Magnetic moments of Ca3Ni7C2 (P63/mmc)

The starting structure is that of Er3Ni7B2 (P63/mmc), with Er replaced by Ca, and B replaced by C.

Method
VASP relaxed the atoms and the lattice in PBE, with PBE PAW potentials (C, Ca_pv, Ni_pv), a 520 eV cutoff, Gaussian smearing of 0.1 eV and 6×6×2 k-points along the computed cell's own vectors. The spins are collinear and spin–orbit coupling is left out, so no moment has an orbital part. An atom's moment is the part within a sphere round it, so the atoms' moments needn't add up to the cell's.

Computing times, on virtual CPUs of a shared server
Method | k-points | Work | Runs | Total CPU time
PBE (VASP) | 6×6×2 | 1 cell of 24 atoms, relaxed | 4 | 3.6 h
A total includes any relaxation, mostly from another method's geometry, and further runs for band edges, spin states, other properties or references, whose cells and meshes can differ.

The PBE formation energy is against the pure elements, each relaxed by the same method, and has no fitted corrections. In a test on known compounds, such values lay typically 0.05 eV per atom from measured enthalpies, and over 0.18 in one case of ten. It doesn't show whether the crystal is stable against other compounds.

Structure
The crystal is hexagonal, P63/mmc (No. 194), with a = 5.151 Å, c = 13.902 Å. These and the sites are of the conventional cell, and the computed one has 24 atoms.

Element | Site | Position | Spin moment in PBE (μB)
C | 2d | 2/3, 1/3, 1/4 | 0.00
C | 2b | 0, 0, 1/4 | 0.00
Ca | 4f | 1/3, 2/3, 0.0306 | 0.00
Ca | 2c | 1/3, 2/3, 1/4 | 0.00
Ni | 12k | 0.3301, 0.1650, 0.1586 | 0.00
Ni | 2a | 0, 0, 0 | 0.00

Results
Property | Method and value
Net spin moment of the 24-atom cell | PBE gives 0.00 μB
Formation energy | PBE gives −0.160 eV/atom
Volume | PBE gives 13.31 Å³ per atom

In PBE the state given has no atom with a moment of 0.1 μB or more, and no gap or one of under 0.1 eV. Its spins started with sizes of 1.5 μB on Ni. The crystal was first relaxed from a start with parallel spins, and two other patterns of signs were then tried at that geometry. Both ended with much the same moments as the first. An order that wasn't tried may lie lower. The relaxation kept the symmetry of the atoms and their starting spins. Any distortions of under 0.02 Å were then averaged out.